Relaxed structures: InGa2PAs2

Films of InGa2PAs2 with (11-20) faces were cut to different thicknesses. Each has the bulk's composition, and bare surfaces. Indices refer to the conventional cell of the ordered crystal (P3m1). The in-plane lattice was held at the bulk's, and all atoms relaxed.

The (11-20) surface of InGa2PAs2 (P3m1), 4.0 Å film, relaxed in PBEsol (VASP):
12
Lattice="9.9764 0 0 0 7.0068 0 0 0 15.0227" pbc="T T F"
As 1.111 1.278 6.064
As 7.483 3.768 6.26
P 4.267 5.999 6.471
Ga 3.246 0.966 7.187
In 9.891 3.302 7.209
Ga 6.426 5.709 7.288
Ga 6.426 2.206 7.734
Ga 3.246 4.469 7.835
In 9.891 6.805 7.814
P 4.267 2.495 8.552
As 7.483 0.264 8.763
As 1.111 4.781 8.959

The (11-20) surface of InGa2PAs2 (P3m1), 6.1 Å film, relaxed in PBEsol (VASP):
18
Lattice="9.9764 0 0 0 7.0068 0 0 0 17.0454" pbc="T T F"
As 1.026 1.067 6.082
As 7.259 3.503 6.28
P 4.165 5.88 6.439
In 9.842 3.311 6.73
Ga 3.291 0.993 6.948
Ga 6.425 5.687 6.941
In 0.226 0.248 8.523
As 7.521 0.223 8.523
P 4.241 2.503 8.523
Ga 6.645 2.57 8.523
As 1.084 4.784 8.523
Ga 3.559 4.843 8.523
Ga 3.291 0.993 10.098
Ga 6.425 5.687 10.105
In 9.842 3.311 10.315
P 4.165 5.88 10.606
As 7.259 3.503 10.766
As 1.026 1.067 10.963

The (11-20) surface of InGa2PAs2 (P3m1), 8.1 Å film, relaxed in PBEsol (VASP):
24
Lattice="9.9764 0 0 0 7.0068 0 0 0 19.0681" pbc="T T F"
As 1.064 1.099 5.988
As 7.267 3.509 6.267
P 4.137 5.868 6.497
In 9.829 3.252 6.823
Ga 3.252 0.967 7.061
Ga 6.375 5.633 7.056
In 0.11 0.128 8.265
Ga 6.613 2.477 8.413
Ga 3.497 4.761 8.489
As 7.454 0.15 8.587
P 4.231 2.455 8.593
As 1.043 4.733 8.583
As 1.043 1.229 10.485
As 7.454 3.654 10.481
P 4.231 5.959 10.475
Ga 3.497 1.258 10.579
Ga 6.613 5.981 10.655
In 0.11 3.632 10.803
Ga 6.375 2.129 12.012
Ga 3.252 4.471 12.007
In 9.829 6.756 12.245
P 4.137 2.365 12.571
As 7.267 0.005 12.801
As 1.064 4.602 13.08
